Orthorhombic Sn2C5Si from first principles

Sn2C5Si was derived from Sn2Ge5Si (Pmm2; itself made from Ge by substitution) by replacing Ge by C.

Method
r2SCAN: meta-GGA DFT (VASP), gave the structure
PBEsol: plane-wave DFT (VASP), relaxed for itself
PET-OMat-S: machine-learned potential, relaxed for itself

Computing times, on virtual CPUs of a shared AMD EPYC server
Method | k-points | One run
r2SCAN (VASP) | 10×10×4 | not given
r2SCAN (GPAW) | 10×10×4 | 4.5 min on 8 CPUs
PBEsol (VASP) | 10×10×4 | not given
r2SCAN+rVV10 (VASP) | 10×10×4 | not given
MGGAC (VASP) | 10×10×4 | not given
HSE06 (VASP) | 6×6×2 | not given
PET-OMat-S | n/a | under 1 s on 1 CPU
One run is the wall time to compute the 8-atom cell from scratch, at fixed geometry with those k-points, plus any analysis of its bands, orbitals and charges, which differs between methods.

An atom moved by 1.0 Å as the cell relaxed, so its bonds may not be those that it was built with. The cell's proportions changed by 66% as it relaxed. A machine-learned potential finds that this structure, once disturbed, distorts and gains at least 582 meV per atom. The formation energy's elemental references include diamond-cubic C. The density of states is a broadened average over interpolated bands, and can be 20% or more from the value at the Fermi level itself.

Structure
data_Sn2C5Si
_symmetry_space_group_name_H-M 'Pmm2'
_symmetry_Int_Tables_number 25
_cell_length_a 2.63
_cell_length_b 3.136
_cell_length_c 12.657
_cell_angle_alpha 90
_cell_angle_beta 90
_cell_angle_gamma 90
loop_
_atom_site_label
_atom_site_fract_x
_atom_site_fract_y
_atom_site_fract_z
Si1 0.5 0 0.1527
C1 0 0.5 0.7872
C2 0.5 0.5 0.7312
C3 0.5 0 0.6453
C4 0 0 0.589
C5 0.5 0.5 0.2193
Sn1 0 0 0.9188
Sn2 0 0.5 0.4564

Stability
At 0 K, PET-OMat-S finds it unstable, with imaginary vibration at the zone centre (down to 624i cm⁻¹). In r2SCAN it is unstable against its elements.

Properties
Property | r2SCAN | PBEsol | PET-OMat-S
Formation energy (eV/atom) | 1.050 | 1.012 | 1.024
Volume per atom (Å³) | 13.05 | 12.54 | 13.12
Density of states at E_F (states/eV per atom) | 0.23 | 0.28 | n/a

It has no band gap in r2SCAN, and the states at the Fermi level are mainly C p and Sn p.